Relaxed structures: Zr4Ru2NiGa

A uniaxial stress strained Zr4Ru2NiGa along [0001]. Positive strain is tensile. Indices refer to the conventional cell of the ordered crystal (R-3m). On the cubic axes of the simpler crystal in which Ni and Ga aren't told apart, [0001] is of the type <111>. The atoms and the rest of the lattice relaxed, so that the only stress is the imposed one.

Zr4Ru2NiGa (R-3m), -0.8% uniaxial strain along [0001], relaxed in r2SCAN (VASP):
{"group": "R-3m", "cell": {"a": 4.644, "c": 22.497}, "sites": [["Ga", "3b", 0, 0, 0.5], ["Ni", "3a", 0, 0, 0], ["Ru", "6c", 0, 0, 0.2485], ["Zr", "6c", 0, 0, 0.1209], ["Zr", "6c", 0, 0, 0.371]]}

Zr4Ru2NiGa (R-3m), -0.8% uniaxial strain along [0001], relaxed in PBEsol (GPAW):
{"group": "R-3m", "cell": {"a": 4.603, "c": 22.296}, "sites": [["Ga", "3b", 0, 0, 0.5], ["Ni", "3a", 0, 0, 0], ["Ru", "6c", 0, 0, 0.248], ["Zr", "6c", 0, 0, 0.1206], ["Zr", "6c", 0, 0, 0.3708]]}

Zr4Ru2NiGa (R-3m), +0.8% uniaxial strain along [0001], relaxed in r2SCAN (VASP):
{"group": "R-3m", "cell": {"a": 4.616, "c": 22.86}, "sites": [["Ga", "3b", 0, 0, 0.5], ["Ni", "3a", 0, 0, 0], ["Ru", "6c", 0, 0, 0.2492], ["Zr", "6c", 0, 0, 0.1208], ["Zr", "6c", 0, 0, 0.3714]]}

Zr4Ru2NiGa (R-3m), +0.8% uniaxial strain along [0001], relaxed in PBEsol (GPAW):
{"group": "R-3m", "cell": {"a": 4.575, "c": 22.655}, "sites": [["Ga", "3b", 0, 0, 0.5], ["Ni", "3a", 0, 0, 0], ["Ru", "6c", 0, 0, 0.2488], ["Zr", "6c", 0, 0, 0.1205], ["Zr", "6c", 0, 0, 0.3712]]}

Zr4Ru2NiGa (R-3m), +1.6% uniaxial strain along [0001], relaxed in r2SCAN (VASP):
{"group": "R-3m", "cell": {"a": 4.602, "c": 23.041}, "sites": [["Ga", "3b", 0, 0, 0.5], ["Ni", "3a", 0, 0, 0], ["Ru", "6c", 0, 0, 0.2498], ["Zr", "6c", 0, 0, 0.1207], ["Zr", "6c", 0, 0, 0.3716]]}

Zr4Ru2NiGa (R-3m), +1.6% uniaxial strain along [0001], relaxed in PBEsol (GPAW):
{"group": "R-3m", "cell": {"a": 4.561, "c": 22.835}, "sites": [["Ga", "3b", 0, 0, 0.5], ["Ni", "3a", 0, 0, 0], ["Ru", "6c", 0, 0, 0.2494], ["Zr", "6c", 0, 0, 0.1205], ["Zr", "6c", 0, 0, 0.3714]]}

Zr4Ru2NiGa (R-3m), +1.6% uniaxial strain along [0001], other dimensions held, relaxed in r2SCAN (VASP):
{"group": "R-3m", "cell": {"a": 4.63, "c": 23.041}, "sites": [["Ga", "3b", 0, 0, 0.5], ["Ni", "3a", 0, 0, 0], ["Ru", "6c", 0, 0, 0.2496], ["Zr", "6c", 0, 0, 0.1207], ["Zr", "6c", 0, 0, 0.3715]]}

Zr4Ru2NiGa (R-3m), +1.6% uniaxial strain along [0001], other dimensions held, relaxed in PBEsol (GPAW):
{"group": "R-3m", "cell": {"a": 4.589, "c": 22.835}, "sites": [["Ga", "3b", 0, 0, 0.5], ["Ni", "3a", 0, 0, 0], ["Ru", "6c", 0, 0, 0.2492], ["Zr", "6c", 0, 0, 0.1205], ["Zr", "6c", 0, 0, 0.3713]]}
